ZrSnSi2O8 (Immm)

This crystal was built from GeSiO4 (Cmmm; itself made from SiO2 by substitution) by replacing 50% of the Ge by Sn in an ordered pattern, then replacing Ge by Zr.

VASP relaxed the cell in PBEsol, with PBE PAW potentials (O, Si, Zr_sv, Sn_d), a 520 eV cutoff, Gaussian smearing of 0.02 eV. That geometry also served for revTPSS (VASP). A copy was also relaxed with the machine-learned potential SevenNet-0.

Computing times, on virtual CPUs of a shared server
Method | k-points | One run
PBEsol (VASP) | 6×6×6 | 3.2 min on 1 CPU
revTPSS (VASP) | 6×6×6 | 5 min on 2 CPUs
SevenNet-0 | n/a | under 1 s on 1 CPU
One run is the wall time to compute the 12-atom cell from scratch, at fixed geometry with those k-points, plus any analysis of its bands, orbitals and charges, which differs between methods.

data_ZrSnSi2O8
_symmetry_space_group_name_H-M 'Immm'
_symmetry_Int_Tables_number 71
_cell_length_a 5.887
_cell_length_b 6.36
_cell_length_c 6.495
_cell_angle_alpha 90
_cell_angle_beta 90
_cell_angle_gamma 90
loop_
_atom_site_label
_atom_site_fract_x
_atom_site_fract_y
_atom_site_fract_z
O1 0 0.5 0.1775
O2 0 0 0.3225
O3 0.2503 0.223 0
Si1 0.2451 0.5 0
Sn1 0 0 0
Zr1 0.5 0 0

Zr has 6 O at 2.04 to 2.09 Å; Si has 6 O at 1.76 to 1.89 Å; Sn has 6 O at 2.05 to 2.09 Å.

Property | Method and value
Band gap (eV) | PBEsol gives 2.40, revTPSS gives 2.61
Formation energy (eV/atom) | PBEsol gives −2.561, SevenNet-0 gives −2.421
Volume per atom (Å³) | PBEsol gives 10.13, SevenNet-0 gives 10.36
Bulk modulus (GPa) | SevenNet-0 gives 230
Harmonic-mean electron mass (m_e) | PBEsol gives 0.357
Harmonic-mean hole mass (m_e) | PBEsol gives 1.56

In PBEsol the gap is direct; the valence edge is mainly O p.

At 0 K, SevenNet-0 finds no imaginary vibration at the zone centre.